Relaxed structures: TiCu

Films of TiCu with (001) faces were cut to different thicknesses. Each has the bulk's composition, and bare surfaces. The in-plane lattice was held at the bulk's, and all atoms relaxed.

The (001) surface of TiCu (P4/nmm), 5.8 Å film, relaxed in PBEsol (VASP):
4
Lattice="3.0766 0 0 0 3.0766 0 0 0 17.1508" pbc="T T F"
Ti 1.538 0 6.539
Cu 0 1.538 7.95
Cu 1.538 0 9.201
Ti 0 1.538 10.612

The (001) surface of TiCu (P4/nmm), 11.7 Å film, relaxed in PBEsol (VASP):
8
Lattice="3.0766 0 0 0 3.0766 0 0 0 22.9941" pbc="T T F"
Ti 1.538 0 6.575
Cu 0 1.538 7.933
Cu 1.538 0 9.2
Ti 0 1.538 10.657
Ti 1.538 0 12.337
Cu 0 1.538 13.794
Cu 1.538 0 15.061
Ti 0 1.538 16.419

The (001) surface of TiCu (P4/nmm), 17.5 Å film, relaxed in PBEsol (VASP):
12
Lattice="3.0766 0 0 0 3.0766 0 0 0 28.8373" pbc="T T F"
Ti 1.538 0 6.573
Cu 0 1.538 7.929
Cu 1.538 0 9.201
Ti 0 1.538 10.66
Ti 1.538 0 12.348
Cu 0 1.538 13.779
Cu 1.538 0 15.058
Ti 0 1.538 16.49
Ti 1.538 0 18.178
Cu 0 1.538 19.636
Cu 1.538 0 20.909
Ti 0 1.538 22.264
